Relaxed structures: Ta3AlC2

Biaxial strain was applied to Ta3AlC2 in the (0001) plane. Positive strain is tensile. The atoms and the rest of the lattice relaxed, so that the only stress is the imposed one.

Ta3AlC2 (P63/mmc), relaxed in RPBE (VASP):
{"group": "P6_3/mmc", "cell": {"a": 3.114, "c": 19.388}, "sites": [["Al", "2b", 0, 0, 0.25], ["C", "4f", "1/3", "2/3", 0.5682], ["Ta", "2a", 0, 0, 0], ["Ta", "4f", "1/3", "2/3", 0.1339]]}

Ta3AlC2 (P63/mmc), +1.2% biaxial strain in the (0001) plane, relaxed in r2SCAN (VASP):
{"group": "P6_3/mmc", "cell": {"a": 3.126, "c": 19.058}, "sites": [["Al", "2b", 0, 0, 0.25], ["C", "4f", "1/3", "2/3", 0.5684], ["Ta", "2a", 0, 0, 0], ["Ta", "4f", "1/3", "2/3", 0.1343]]}

Ta3AlC2 (P63/mmc), +1.2% biaxial strain in the (0001) plane, relaxed in PBEsol (Quantum ESPRESSO):
{"group": "P6_3/mmc", "cell": {"a": 3.109, "c": 18.964}, "sites": [["Al", "2b", 0, 0, 0.25], ["C", "4f", "1/3", "2/3", 0.5685], ["Ta", "2a", 0, 0, 0], ["Ta", "4f", "1/3", "2/3", 0.1339]]}

Ta3AlC2 (P63/mmc), +2.4% biaxial strain in the (0001) plane, relaxed in r2SCAN (VASP):
{"group": "P6_3/mmc", "cell": {"a": 3.163, "c": 18.872}, "sites": [["Al", "2b", 0, 0, 0.25], ["C", "4f", "1/3", "2/3", 0.5686], ["Ta", "2a", 0, 0, 0], ["Ta", "4f", "1/3", "2/3", 0.1342]]}

Ta3AlC2 (P63/mmc), +2.4% biaxial strain in the (0001) plane, relaxed in PBEsol (Quantum ESPRESSO):
{"group": "P6_3/mmc", "cell": {"a": 3.146, "c": 18.761}, "sites": [["Al", "2b", 0, 0, 0.25], ["C", "4f", "1/3", "2/3", 0.5688], ["Ta", "2a", 0, 0, 0], ["Ta", "4f", "1/3", "2/3", 0.1337]]}

Ta3AlC2 (P63/mmc), +3.6% biaxial strain in the (0001) plane, relaxed in r2SCAN (VASP):
{"group": "P6_3/mmc", "cell": {"a": 3.2, "c": 18.662}, "sites": [["Al", "2b", 0, 0, 0.25], ["C", "4f", "1/3", "2/3", 0.5691], ["Ta", "2a", 0, 0, 0], ["Ta", "4f", "1/3", "2/3", 0.1339]]}

Ta3AlC2 (P63/mmc), +3.6% biaxial strain in the (0001) plane, relaxed in PBEsol (Quantum ESPRESSO):
{"group": "P6_3/mmc", "cell": {"a": 3.183, "c": 18.571}, "sites": [["Al", "2b", 0, 0, 0.25], ["C", "4f", "1/3", "2/3", 0.5691], ["Ta", "2a", 0, 0, 0], ["Ta", "4f", "1/3", "2/3", 0.1334]]}

Ta3AlC2 (P63/mmc), +3.6% biaxial strain in the (0001) plane, relaxed in RPBE (VASP):
{"group": "P6_3/mmc", "cell": {"a": 3.226, "c": 18.828}, "sites": [["Al", "2b", 0, 0, 0.25], ["C", "4f", "1/3", "2/3", 0.5691], ["Ta", "2a", 0, 0, 0], ["Ta", "4f", "1/3", "2/3", 0.1333]]}

Ta3AlC2 (P63/mmc), +3.6% biaxial strain in the (0001) plane, other dimensions held, relaxed in r2SCAN (VASP):
{"group": "P6_3/mmc", "cell": {"a": 3.2, "c": 19.222}, "sites": [["Al", "2b", 0, 0, 0.25], ["C", "4f", "1/3", "2/3", 0.5681], ["Ta", "2a", 0, 0, 0], ["Ta", "4f", "1/3", "2/3", 0.1325]]}

Ta3AlC2 (P63/mmc), +3.6% biaxial strain in the (0001) plane, other dimensions held, relaxed in PBEsol (Quantum ESPRESSO):
{"group": "P6_3/mmc", "cell": {"a": 3.183, "c": 19.127}, "sites": [["Al", "2b", 0, 0, 0.25], ["C", "4f", "1/3", "2/3", 0.5682], ["Ta", "2a", 0, 0, 0], ["Ta", "4f", "1/3", "2/3", 0.1318]]}
